Relaxed structures: Pb5S4Se

One point defect at a time was put into Pb5S4Se: S vacancy (site 1 of 2); Pb vacancy (site 1 of 3). The perfect cell has 30 atoms. Its lattice was held, and the atoms relaxed.

A neutral S vacancy (site 1 of 2) in Pb5S4Se (C2/m), 30-atom cell, relaxed in PBEsol (Quantum ESPRESSO):
29
Lattice="-6.2965 -3.6353 0 6.2965 -3.6353 0 2.0988 1.2118 17.1353" pbc="T T T"
Pb -2.105 -3.639 0.049
Pb 2.095 -3.635 0.03
Pb -0.001 -0.004 0.03
S 2.069 -6.042 1.744
S 4.197 -2.458 1.744
S 0.035 -2.403 1.756
Pb -0.037 -4.828 3.439
Pb -2.101 -1.253 3.439
Pb 2.136 -1.19 3.446
S 2.092 -3.621 5.056
S 0.009 -0.013 5.056
Pb -4.158 -2.442 6.7
Pb -0.042 -2.448 6.69
Pb 4.202 -2.38 6.7
Se 0.022 -4.858 8.499
Se 4.199 -4.822 8.499
Se 2.075 -1.226 8.482
Pb -2.098 -3.635 10.331
Pb 2.099 -3.634 10.383
Pb 0.002 -0.001 10.383
S -4.194 -2.422 12.043
S -0.005 -2.426 12.037
S 4.201 -2.421 12.043
Pb 0 -4.852 13.766
Pb 4.193 -4.844 13.766
Pb 2.098 -1.212 13.769
S -2.083 -3.626 15.47
S 2.088 -3.63 15.456
S -0.001 -0.012 15.456

A neutral Pb vacancy (site 1 of 3) in Pb5S4Se (C2/m), 30-atom cell, relaxed in PBEsol (Quantum ESPRESSO):
29
Lattice="-6.2965 -3.6353 0 6.2965 -3.6353 0 2.0988 1.2118 17.1353" pbc="T T T"
Pb -6.285 -3.629 0.025
Pb -2.104 -3.628 0.026
Pb 2.103 -3.644 0.026
S -4.189 -2.418 1.603
S -0.001 -2.429 1.712
S 4.192 -2.422 1.712
Pb 0.025 -4.853 3.469
Pb -2.119 -1.223 3.477
Pb 2.106 -1.187 3.469
S -1.985 -3.695 5.043
S 2.104 -3.507 5.043
S -0.123 -0.071 5.058
Pb -0.001 -2.422 6.751
Pb 4.198 -2.425 6.751
Se -0.034 -4.837 8.589
Se -2.055 -1.186 8.585
Se 2.091 -1.246 8.589
Pb -2.097 -3.645 10.283
Pb 2.091 -3.629 10.283
Pb -0.007 -0.004 10.281
S -4.205 -2.428 12.136
S 0.003 -2.421 12.074
S 4.202 -2.422 12.074
Pb 0.011 -4.856 13.722
Pb -2.117 -1.222 13.727
Pb 2.096 -1.198 13.722
S 0.001 0.001 15.45
S -2.102 -3.629 15.451
S 2.102 -3.642 15.451
